Relaxed structures: GeSiO4

In GeSiO4, every Ge atom was replaced by Ti, Sn or Hf. Each began in the structure of GeSiO4, and the atoms and the lattice relaxed within its symmetry.

GeSiO4 (I-4), relaxed in PBE:
{"group": "I-4", "cell": {"a": 5.044, "c": 7.501}, "sites": [["Ge", "2a", 0, 0, 0], ["O", "8g", 0.1269, 0.2609, 0.1297], ["Si", "2c", 0, 0.5, 0.25]]}

HfSiO4 (I-4), held on the lattice of GeSiO4, relaxed in PBE:
{"group": "I-4", "cell": {"a": 5.044, "c": 7.501}, "sites": [["Hf", "2a", 0, 0, 0], ["O", "8g", 0.1672, 0.2856, 0.1329], ["Si", "2c", 0, 0.5, 0.25]]}
